Relaxed structures: Fe5Al3

A uniaxial stress strained Fe5Al3 along [001]. Positive strain is tensile. Indices refer to the conventional cell of the ordered crystal (Cmmm). On the cubic axes of the simpler crystal in which Al and Fe aren't told apart, [001] is of the type <110>. The atoms and the rest of the lattice relaxed, so that the only stress is the imposed one.

Fe5Al3 (Cmmm), spin-polarized, relaxed in BEEF-vdW (VASP) (doubtful):
{"group": "Cmmm", "cell": {"a": 5.738, "b": 8.165, "c": 4.074}, "sites": [["Al", "2b", 0, 0.5, 0], ["Al", "4j", 0, 0.2433, 0.5], ["Fe", "2a", 0, 0, 0], ["Fe", "4e", 0.25, 0.25, 0], ["Fe", "4h", 0.2433, 0.5, 0.5]]}

Fe5Al3 (Cmmm), spin-polarized, relaxed in LDA (our DFT code):
{"group": "Cmmm", "cell": {"a": 5.564, "b": 7.886, "c": 3.933}, "sites": [["Al", "2b", 0, 0.5, 0], ["Al", "4j", 0, 0.2522, 0.5], ["Fe", "2a", 0, 0, 0], ["Fe", "4e", 0.25, 0.25, 0], ["Fe", "4h", 0.2393, 0, 0.5]]}

Fe5Al3 (Cmmm), spin-polarized, relaxed in r2SCAN (VASP) (doubtful):
{"group": "Cmmm", "cell": {"a": 5.406, "b": 8.622, "c": 4.298}, "sites": [["Al", "2b", 0, 0.5, 0], ["Al", "4j", 0, 0.2426, 0.5], ["Fe", "2a", 0, 0, 0], ["Fe", "4e", 0.25, 0.25, 0], ["Fe", "4h", 0.2444, 0.5, 0.5]]}

Fe5Al3 (Cmmm), -1.5% uniaxial strain along [001], spin-polarized, relaxed in PBEsol (VASP):
{"group": "Cmmm", "cell": {"a": 5.662, "b": 7.971, "c": 3.916}, "sites": [["Al", "2b", 0, 0.5, 0], ["Al", "4j", 0, 0.2521, 0.5], ["Fe", "2a", 0, 0, 0], ["Fe", "4e", 0.25, 0.25, 0], ["Fe", "4h", 0.2392, 0, 0.5]]}

Fe5Al3 (Cmmm), -1.5% uniaxial strain along [001], spin-polarized, relaxed in LDA (our DFT code):
{"group": "Cmmm", "cell": {"a": 5.606, "b": 7.889, "c": 3.874}, "sites": [["Al", "2b", 0, 0.5, 0], ["Al", "4j", 0, 0.2522, 0.5], ["Fe", "2a", 0, 0, 0], ["Fe", "4e", 0.25, 0.25, 0], ["Fe", "4h", 0.2392, 0, 0.5]]}

Fe5Al3 (Cmmm), -1.5% uniaxial strain along [001], spin-polarized, relaxed in r2SCAN (VASP) (doubtful):
{"group": "Cmmm", "cell": {"a": 5.447, "b": 8.585, "c": 4.234}, "sites": [["Al", "2b", 0, 0.5, 0], ["Al", "4j", 0, 0.2417, 0.5], ["Fe", "2a", 0, 0, 0], ["Fe", "4e", 0.25, 0.25, 0], ["Fe", "4h", 0.2423, 0.5, 0.5]]}

Fe5Al3 (Cmmm), -0.75% uniaxial strain along [001], spin-polarized, relaxed in PBEsol (VASP):
{"group": "Cmmm", "cell": {"a": 5.641, "b": 7.971, "c": 3.946}, "sites": [["Al", "2b", 0, 0.5, 0], ["Al", "4j", 0, 0.2522, 0.5], ["Fe", "2a", 0, 0, 0], ["Fe", "4e", 0.25, 0.25, 0], ["Fe", "4h", 0.2392, 0, 0.5]]}

Fe5Al3 (Cmmm), -0.75% uniaxial strain along [001], spin-polarized, relaxed in BEEF-vdW (VASP) (doubtful):
{"group": "Cmmm", "cell": {"a": 5.832, "b": 8.127, "c": 4.002}, "sites": [["Al", "2b", 0, 0.5, 0], ["Al", "4j", 0, 0.2437, 0.5], ["Fe", "2a", 0, 0, 0], ["Fe", "4e", 0.25, 0.25, 0], ["Fe", "4h", 0.2446, 0.5, 0.5]]}

Fe5Al3 (Cmmm), -0.75% uniaxial strain along [001], spin-polarized, relaxed in LDA (our DFT code):
{"group": "Cmmm", "cell": {"a": 5.585, "b": 7.888, "c": 3.904}, "sites": [["Al", "2b", 0, 0.5, 0], ["Al", "4j", 0, 0.2522, 0.5], ["Fe", "2a", 0, 0, 0], ["Fe", "4e", 0.25, 0.25, 0], ["Fe", "4h", 0.2392, 0, 0.5]]}

Fe5Al3 (Cmmm), -0.75% uniaxial strain along [001], spin-polarized, relaxed in r2SCAN (VASP) (doubtful):
{"group": "Cmmm", "cell": {"a": 5.425, "b": 8.606, "c": 4.267}, "sites": [["Al", "2b", 0, 0.5, 0], ["Al", "4j", 0, 0.2423, 0.5], ["Fe", "2a", 0, 0, 0], ["Fe", "4e", 0.25, 0.25, 0], ["Fe", "4h", 0.2436, 0.5, 0.5]]}

Fe5Al3 (Cmmm), +0.75% uniaxial strain along [001], spin-polarized, relaxed in PBEsol (VASP):
{"group": "Cmmm", "cell": {"a": 5.601, "b": 7.97, "c": 4.006}, "sites": [["Al", "2b", 0, 0.5, 0], ["Al", "4j", 0, 0.2522, 0.5], ["Fe", "2a", 0, 0, 0], ["Fe", "4e", 0.25, 0.25, 0], ["Fe", "4h", 0.2396, 0, 0.5]]}

Fe5Al3 (Cmmm), +0.75% uniaxial strain along [001], spin-polarized, relaxed in BEEF-vdW (VASP) (doubtful):
{"group": "Cmmm", "cell": {"a": 5.745, "b": 8.165, "c": 4.063}, "sites": [["Al", "2b", 0, 0.5, 0], ["Al", "4j", 0, 0.2434, 0.5], ["Fe", "2a", 0, 0, 0], ["Fe", "4e", 0.25, 0.25, 0], ["Fe", "4h", 0.2435, 0.5, 0.5]]}

Fe5Al3 (Cmmm), +0.75% uniaxial strain along [001], spin-polarized, relaxed in LDA (our DFT code):
{"group": "Cmmm", "cell": {"a": 5.544, "b": 7.885, "c": 3.963}, "sites": [["Al", "2b", 0, 0.5, 0], ["Al", "4j", 0, 0.2522, 0.5], ["Fe", "2a", 0, 0, 0], ["Fe", "4e", 0.25, 0.25, 0], ["Fe", "4h", 0.2395, 0, 0.5]]}

Fe5Al3 (Cmmm), +0.75% uniaxial strain along [001], spin-polarized, relaxed in r2SCAN (VASP) (doubtful):
{"group": "Cmmm", "cell": {"a": 5.391, "b": 8.635, "c": 4.331}, "sites": [["Al", "2b", 0, 0.5, 0], ["Al", "4j", 0, 0.2429, 0.5], ["Fe", "2a", 0, 0, 0], ["Fe", "4e", 0.25, 0.25, 0], ["Fe", "4h", 0.2449, 0.5, 0.5]]}

Fe5Al3 (Cmmm), +1.5% uniaxial strain along [001], spin-polarized, relaxed in PBEsol (VASP):
{"group": "Cmmm", "cell": {"a": 5.581, "b": 7.971, "c": 4.036}, "sites": [["Al", "2b", 0, 0.5, 0], ["Al", "4j", 0, 0.2521, 0.5], ["Fe", "2a", 0, 0, 0], ["Fe", "4e", 0.25, 0.25, 0], ["Fe", "4h", 0.2398, 0, 0.5]]}

Fe5Al3 (Cmmm), +1.5% uniaxial strain along [001], spin-polarized, relaxed in BEEF-vdW (VASP) (doubtful):
{"group": "Cmmm", "cell": {"a": 5.708, "b": 8.183, "c": 4.093}, "sites": [["Al", "2b", 0, 0.5, 0], ["Al", "4j", 0, 0.2432, 0.5], ["Fe", "2a", 0, 0, 0], ["Fe", "4e", 0.25, 0.25, 0], ["Fe", "4h", 0.2428, 0.5, 0.5]]}

Fe5Al3 (Cmmm), +1.5% uniaxial strain along [001], spin-polarized, relaxed in LDA (our DFT code):
{"group": "Cmmm", "cell": {"a": 5.526, "b": 7.884, "c": 3.992}, "sites": [["Al", "2b", 0, 0.5, 0], ["Al", "4j", 0, 0.2522, 0.5], ["Fe", "2a", 0, 0, 0], ["Fe", "4e", 0.25, 0.25, 0], ["Fe", "4h", 0.2397, 0, 0.5]]}

Fe5Al3 (Cmmm), +1.5% uniaxial strain along [001], spin-polarized, relaxed in r2SCAN (VASP) (doubtful):
{"group": "Cmmm", "cell": {"a": 5.377, "b": 8.644, "c": 4.363}, "sites": [["Al", "2b", 0, 0.5, 0], ["Al", "4j", 0, 0.2432, 0.5], ["Fe", "2a", 0, 0, 0], ["Fe", "4e", 0.25, 0.25, 0], ["Fe", "4h", 0.2452, 0.5, 0.5]]}

Fe5Al3 (Cmmm), +1.5% uniaxial strain along [001], other dimensions held, spin-polarized, relaxed in PBEsol (VASP):
{"group": "Cmmm", "cell": {"a": 5.621, "b": 7.97, "c": 4.036}, "sites": [["Al", "2b", 0, 0.5, 0], ["Al", "4j", 0, 0.2521, 0.5], ["Fe", "2a", 0, 0, 0], ["Fe", "4e", 0.25, 0.25, 0], ["Fe", "4h", 0.2397, 0, 0.5]]}

Fe5Al3 (Cmmm), +1.5% uniaxial strain along [001], other dimensions held, spin-polarized, relaxed in BEEF-vdW (VASP) (doubtful):
{"group": "Cmmm", "cell": {"a": 5.694, "b": 8.071, "c": 4.093}, "sites": [["Al", "2b", 0, 0.5, 0], ["Al", "4j", 0, 0.2439, 0.5], ["Fe", "2a", 0, 0, 0], ["Fe", "4e", 0.25, 0.25, 0], ["Fe", "4h", 0.244, 0.5, 0.5]]}

Fe5Al3 (Cmmm), +1.5% uniaxial strain along [001], other dimensions held, spin-polarized, relaxed in LDA (our DFT code):
{"group": "Cmmm", "cell": {"a": 5.564, "b": 7.887, "c": 3.992}, "sites": [["Al", "2b", 0, 0.5, 0], ["Al", "4j", 0, 0.2522, 0.5], ["Fe", "2a", 0, 0, 0], ["Fe", "4e", 0.25, 0.25, 0], ["Fe", "4h", 0.2395, 0, 0.5]]}

Fe5Al3 (Cmmm), +1.5% uniaxial strain along [001], other dimensions held, spin-polarized, relaxed in r2SCAN (VASP) (doubtful):
{"group": "Cmmm", "cell": {"a": 5.406, "b": 8.623, "c": 4.363}, "sites": [["Al", "2b", 0, 0.5, 0], ["Al", "4j", 0, 0.2431, 0.5], ["Fe", "2a", 0, 0, 0], ["Fe", "4e", 0.25, 0.25, 0], ["Fe", "4h", 0.2447, 0.5, 0.5]]}
